Relaxed structures: CoCuAl3

In CoCuAl3, every Cu atom was replaced by Rh or Ag. Each began in the structure of CoCuAl3, and the atoms and the lattice relaxed within its symmetry.

CoRhAl3 (P3m1), relaxed in PBE (VASP):
{"group": "P3m1", "cell": {"a": 4.109, "c": 5.019}, "sites": [["Al", "1a", 0, 0, 0.3637], ["Al", "1b", "1/3", "2/3", 0.9798], ["Al", "1c", "2/3", "1/3", 0.6507], ["Co", "1a", 0, 0, 0.8534], ["Rh", "1c", "2/3", "1/3", 0.1523]]}

CoRhAl3 (P3m1), relaxed in r2SCAN (our DFT code):
{"group": "P3m1", "cell": {"a": 4.078, "c": 4.979}, "sites": [["Al", "1a", 0, 0, 0.3636], ["Al", "1b", "1/3", "2/3", 0.9792], ["Al", "1c", "2/3", "1/3", 0.6511], ["Co", "1a", 0, 0, 0.8542], ["Rh", "1c", "2/3", "1/3", 0.1519]]}

CoAgAl3 (P3m1), relaxed in PBE (VASP):
{"group": "P3m1", "cell": {"a": 4.18, "c": 5.157}, "sites": [["Ag", "1c", "2/3", "1/3", 0.1675], ["Al", "1a", 0, 0, 0.3847], ["Al", "1b", "1/3", "2/3", 0.9205], ["Al", "1c", "2/3", "1/3", 0.6662], ["Co", "1a", 0, 0, 0.8611]]}

CoAgAl3 (P3m1), held on the lattice of CoCuAl3, relaxed in PBE (VASP):
{"group": "P3m1", "cell": {"a": 4.079, "c": 4.943}, "sites": [["Ag", "1c", "2/3", "1/3", 0.1665], ["Al", "1a", 0, 0, 0.3832], ["Al", "1b", "1/3", "2/3", 0.923], ["Al", "1c", "2/3", "1/3", 0.6636], ["Co", "1a", 0, 0, 0.8637]]}

CoAgAl3 (P3m1), held on the lattice of CoCuAl3, relaxed in r2SCAN (our DFT code):
{"group": "P3m1", "cell": {"a": 4.043, "c": 4.898}, "sites": [["Ag", "1c", "2/3", "1/3", 0.1659], ["Al", "1a", 0, 0, 0.3827], ["Al", "1b", "1/3", "2/3", 0.9242], ["Al", "1c", "2/3", "1/3", 0.6637], ["Co", "1a", 0, 0, 0.8635]]}
